Computed properties of In6Ga4As5P3Sb2 (Cm)

This crystal was built from In3Ga2P4Sb (R3m; itself made from InP by substitution) by replacing 62.5% of the P by As in an ordered pattern.

Method
The geometry is from r2SCAN (VASP, 450 eV cutoff) under symmetry constraints. Values from PBEsol (VASP) follow a separate relaxation.

Computing times, on virtual CPUs of a shared Intel Xeon server
Method | k-points | One run
r2SCAN (VASP) | 5×3×5 | 4.6 min on 12 CPUs
PBEsol (VASP) | 5×3×5 | 2.9 min on 8 CPUs
MS0 (VASP) | 5×3×5 | 6.7 min on 6 CPUs
HSE06 (VASP) | 3×2×3 | 2.5 h on 16 CPUs
One run is the wall time to compute the 20-atom cell from scratch, at fixed geometry with those k-points, plus any analysis of its bands, orbitals and charges, which differs between methods.

The formation energy's elemental references include orthorhombic P.

Properties
Property | Method and value
Formation energy (eV/atom) | r2SCAN gives −0.307, PBEsol gives −0.157
Volume per atom (Å³) | r2SCAN gives 26.61, PBEsol gives 26.32

It has no band gap in r2SCAN. The tight-binding model GFN1-xTB has no result, as it failed a test of convergence.

Stability
At 0 K, the machine-learned potential SevenNet-l3i5+D3(BJ) finds no imaginary vibration in a supercell of 40 atoms. Its r2SCAN energy of mixing from In3Ga2P4Sb and In3Ga2As4Sb in the R3m structure is +6 meV/atom.

Structure
The crystal is monoclinic (Cm). Its primitive cell in POSCAR format:
In6Ga4As5P3Sb2
1.0
2.1101 -3.6547 0
6.303 3.639 -0.0082
-2.1226 1.211 17.327
As P Ga In Sb
5 3 4 6 2
Direct
0.9258 0.975 0.8516
0.8364 0.281 0.6727
0.6178 0.8753 0.2357
0.1189 0.3705 0.2378
0.0159 0.6706 0.0318
0.4263 0.4747 0.8525
0.3371 0.7755 0.6741
0.5158 0.1739 0.0316
0.9967 0.005 0.9933
0.495 0.4926 0.99
0.9071 0.309 0.8143
0.4061 0.7942 0.8123
0.3121 0.0958 0.6242
0.811 0.611 0.6219
0.6928 0.9014 0.3856
0.1943 0.3962 0.3886
0.0917 0.6952 0.1833
0.5896 0.1995 0.1793
0.2303 0.0738 0.4607
0.7293 0.5798 0.4586